Monoclinic W2AlInS8 from first principles

W2AlInS8 was derived from WAlO4 (C2/m) by replacing 50% of the Al by In in an ordered pattern, then replacing O by S.

We optimised the atoms and lattice with plane-wave r2SCAN in VASP, keeping the symmetry. We then ran the hybrid HSE06 (VASP) on the result. For comparison we relaxed it with PBEsol (GPAW).

Computing times, on virtual CPUs of a shared Intel Xeon server
Method | k-points | One run
r2SCAN (VASP) | 4×4×5 | not given
PBEsol (GPAW) | 4×4×5 | 3.5 min on 4 CPUs
r2SCAN-L (VASP) | 4×4×5 | not given
HSE06 (VASP) | 3×3×3 | not given
HSE12s (VASP) | 3×3×3 | not given
HSE06+BSE (VASP) | 5×5×5 | not given
One run is the wall time to compute the 12-atom cell from scratch, at fixed geometry with those k-points, plus any analysis of its bands, orbitals and charges, which differs between methods. The time of a method with +BSE in its name includes its semilocal bands and screening, but not the run whose gap it borrows.

Spin-orbit coupling is left out of the properties listed below, though the crystal holds W. The formation energy's elemental references include the S8 molecule. Optical values are for the mean permittivity over polarisations, from direct transitions, broadened by 0.1 eV or more, and lack excitons, local fields and phonons. They have a k-mesh of their own (6×6×8), which can leave them a few per cent off. For HSE06 they come from the transitions of r2SCAN, all moved by the difference between the direct gaps, which can jump by a few tenths of an eV where that gap changes its k-point or its bands. The onset of absorption is not the band gap. In tests on known crystals, it was typically 23% too low in PBEsol and 8% too low in r2SCAN, but 9% too high with the hybrid HSE06.

Property | r2SCAN | HSE06 | PBEsol
Band gap (eV) | 0.33 | 0.71 | 0.00
Formation energy (eV/atom) | −0.669 | n/a | −0.597
Volume per atom (Å³) | 20.15 | n/a | 18.89
Onset of strong absorption (10 per μm), in eV | 1.19 | 1.46 | n/a
Reflectance at 589 nm (%) | 41.2 | 43.4 | 40.8
Refractive index at 589 nm | 3.30 | 4.16 | 2.99

In r2SCAN the valence edge is mainly S p; the conduction edge is mainly W d and S p.

At 0 K, the machine-learned potential PET-OMAD-S finds no imaginary vibration at the zone centre.

The crystal is monoclinic (Cm). Its primitive cell in POSCAR format:
W2AlInS8
1.0
5.6504 -3.4563 -0.3013
5.6504 3.4563 -0.3013
-0.5351 0 6.2189
S In Al W
8 1 1 2
Direct
0.1051 0.1051 0.8884
0.9015 0.9015 0.1474
0.365 0.365 0.1328
0.6296 0.6296 0.8647
0.8511 0.4103 0.3349
0.1232 0.6264 0.6589
0.6264 0.1232 0.6589
0.4103 0.8511 0.3349
0.2078 0.2078 0.5631
0.7878 0.7878 0.4252
0.7023 0.2898 0.9954
0.2898 0.7023 0.9954

Al has 5 S at 2.30 to 2.38 Å; In has 5 S at 2.48 to 2.58 Å.